Relaxed structures: HfV8W3

One point defect at a time was put into HfV8W3: Hf-on-V antisite (site 1 of 4); W vacancy (next to 3 Hf, 12 V and 1 W). The perfect cell has 36 atoms. Its lattice was held, and the atoms relaxed.

HfV8W3 (P3m1), relaxed in r2SCAN+rVV10:
{"group": "P3m1", "cell": {"a": 4.982, "c": 8.051}, "sites": [["Hf", "1a", 0, 0, 0.0001], ["V", "1c", "2/3", "1/3", 0.0622], ["V", "1c", "2/3", "1/3", 0.561], ["V", "3d", 0.0051, 0.5026, 0.8064], ["V", "3d", 0.3288, 0.1644, 0.3178], ["W", "1a", 0, 0, 0.6192], ["W", "1b", "1/3", "2/3", 0.1269], ["W", "1b", "1/3", "2/3", 0.5009]]}

A neutral Hf-on-V antisite (site 1 of 4) in HfV8W3 (P3m1), 36-atom cell, relaxed in r2SCAN:
{"group": "P31m", "cell": {"a": 8.652, "c": 8.071}, "sites": [["Hf", "1a", 0, 0, 0.0631], ["Hf", "3c", 0, 0.6624, 0.999], ["V", "1a", 0, 0, 0.5609], ["V", "2b", "1/3", "2/3", 0.062], ["V", "2b", "1/3", "2/3", 0.5609], ["V", "3c", 0, 0.1736, 0.7972], ["V", "3c", 0, 0.8271, 0.3268], ["V", "6d", 0.1651, 0.4979, 0.8057], ["V", "6d", 0.1656, 0.6677, 0.3183], ["W", "3c", 0, 0.3363, 0.5008], ["W", "3c", 0, 0.3388, 0.1286], ["W", "3c", 0, 0.6643, 0.6191]]}

A neutral Hf-on-V antisite (site 1 of 4) in HfV8W3 (P3m1), 36-atom cell, relaxed in PBEsol:
{"group": "P31m", "cell": {"a": 8.607, "c": 7.998}, "sites": [["Hf", "1a", 0, 0, 0.0632], ["Hf", "3c", 0, 0.6626, 0.999], ["V", "1a", 0, 0, 0.561], ["V", "2b", "1/3", "2/3", 0.0623], ["V", "2b", "1/3", "2/3", 0.561], ["V", "3c", 0, 0.1739, 0.7975], ["V", "3c", 0, 0.827, 0.3263], ["V", "6d", 0.1647, 0.4977, 0.8062], ["V", "6d", 0.1654, 0.6675, 0.3178], ["W", "3c", 0, 0.336, 0.5007], ["W", "3c", 0, 0.3387, 0.1285], ["W", "3c", 0, 0.6645, 0.619]]}

A neutral Hf-on-V antisite (site 1 of 4) in HfV8W3 (P3m1), 36-atom cell, relaxed in r2SCAN+rVV10:
{"group": "P31m", "cell": {"a": 8.63, "c": 8.051}, "sites": [["Hf", "1a", 0, 0, 0.063], ["Hf", "3c", 0, 0.6626, 0.999], ["V", "1a", 0, 0, 0.5609], ["V", "2b", "1/3", "2/3", 0.0621], ["V", "2b", "1/3", "2/3", 0.5609], ["V", "3c", 0, 0.1736, 0.7974], ["V", "3c", 0, 0.8271, 0.3265], ["V", "6d", 0.165, 0.4979, 0.8059], ["V", "6d", 0.1655, 0.6677, 0.3181], ["W", "3c", 0, 0.3362, 0.5007], ["W", "3c", 0, 0.3388, 0.1285], ["W", "3c", 0, 0.6643, 0.6192]]}

A neutral W vacancy (next to 3 Hf, 12 V and 1 W) in HfV8W3 (P3m1), 36-atom cell, relaxed in r2SCAN:
{"group": "P31m", "cell": {"a": 8.652, "c": 8.071}, "sites": [["Hf", "3c", 0, 0.3269, 0.9992], ["V", "3c", 0, 0.4906, 0.3182], ["V", "3c", 0, 0.653, 0.0627], ["V", "3c", 0, 0.6631, 0.5608], ["V", "3c", 0, 0.8338, 0.794], ["V", "6d", 0.1649, 0.8327, 0.3213], ["V", "6d", 0.1684, 0.6638, 0.8083], ["W", "1a", 0, 0, 0.5033], ["W", "2b", "1/3", "2/3", 0.1266], ["W", "2b", "1/3", "2/3", 0.5016], ["W", "3c", 0, 0.3352, 0.6197]]}

A neutral W vacancy (next to 3 Hf, 12 V and 1 W) in HfV8W3 (P3m1), 36-atom cell, relaxed in PBEsol:
{"group": "P31m", "cell": {"a": 8.607, "c": 7.998}, "sites": [["Hf", "3c", 0, 0.3295, 0.9988], ["V", "3c", 0, 0.4922, 0.3175], ["V", "3c", 0, 0.6577, 0.0631], ["V", "3c", 0, 0.6638, 0.5611], ["V", "3c", 0, 0.835, 0.7962], ["V", "6d", 0.1662, 0.8338, 0.3201], ["V", "6d", 0.1687, 0.6641, 0.809], ["W", "1a", 0, 0, 0.5035], ["W", "2b", "1/3", "2/3", 0.1268], ["W", "2b", "1/3", "2/3", 0.5011], ["W", "3c", 0, 0.3358, 0.619]]}

A neutral W vacancy (next to 3 Hf, 12 V and 1 W) in HfV8W3 (P3m1), 36-atom cell, relaxed in r2SCAN+rVV10:
{"group": "P31m", "cell": {"a": 8.63, "c": 8.051}, "sites": [["Hf", "3c", 0, 0.3271, 0.9992], ["V", "3c", 0, 0.4909, 0.3181], ["V", "3c", 0, 0.6539, 0.0627], ["V", "3c", 0, 0.6633, 0.5608], ["V", "3c", 0, 0.8341, 0.7948], ["V", "6d", 0.1651, 0.8331, 0.3208], ["V", "6d", 0.1685, 0.6639, 0.8084], ["W", "1a", 0, 0, 0.5032], ["W", "2b", "1/3", "2/3", 0.1267], ["W", "2b", "1/3", "2/3", 0.5015], ["W", "3c", 0, 0.3352, 0.6197]]}
